Trigonal Cr2TiZr2N5 from first principles

The starting structure is that of ZrN (Fm-3m), with 2/5 of the Zr replaced by Cr and 1/5 of the Zr replaced by Ti in one ordered arrangement.

r2SCAN: meta-GGA DFT (VASP), gave the structure
PBEsol: plane-wave DFT (Quantum ESPRESSO), relaxed for itself
MACE-MPA-0: machine-learned potential, relaxed for itself

Computing times, on virtual CPUs of a shared Intel Xeon server
Method | k-points | One run
r2SCAN (VASP) | 12×12×12 | not given
PBEsol (Quantum ESPRESSO) | 12×12×12 | 15 min on 16 CPUs
SCAN+rVV10 (VASP) | 12×12×12 | not given
MACE-MPA-0 | n/a | under 1 s on 1 CPU
One run is the wall time to compute the 10-atom cell from scratch, at fixed geometry with those k-points, plus any analysis of its bands, orbitals and charges, which differs between methods.

r2SCAN tends to overstate a metal's moments. The density of states is a broadened average over interpolated bands, and can be 20% or more from the value at the Fermi level itself. The spins were started parallel, and another order may lie lower.

{"space_group": "R3m (No. 160, hexagonal axes)", "abc_angstrom": [3.109, 3.109, 36.87], "angles": [90, 90, 120], "sites": [["N", "3a", 0, 0, 0.0039], ["N", "3a", 0, 0, 0.4019], ["N", "3a", 0, 0, 0.7963], ["N", "3a", 0, 0, 0.2021], ["N", "3a", 0, 0, 0.5963], ["Ti", "3a", 0, 0, 0.7018], ["Cr", "3a", 0, 0, 0.0993], ["Cr", "3a", 0, 0, 0.8987], ["Zr", "3a", 0, 0, 0.4992], ["Zr", "3a", 0, 0, 0.3005]]}

Property | r2SCAN | PBEsol | MACE-MPA-0
Formation energy (eV/atom) | −1.457 | −1.366 | −1.169
Spin moment per atom (μB) | 0.46 | 0.39 | n/a
Volume per atom (Å³) | 10.29 | 9.89 | 10.11
Bulk modulus (GPa) | n/a | n/a | 231
Density of states at E_F (states/eV per atom) | 0.28 | 0.33 | n/a

It has no band gap in r2SCAN, and the states at the Fermi level are mainly Ti d, Cr d and Zr d.

At 0 K, MACE-MPA-0 finds no imaginary vibration in a supercell of 40 atoms.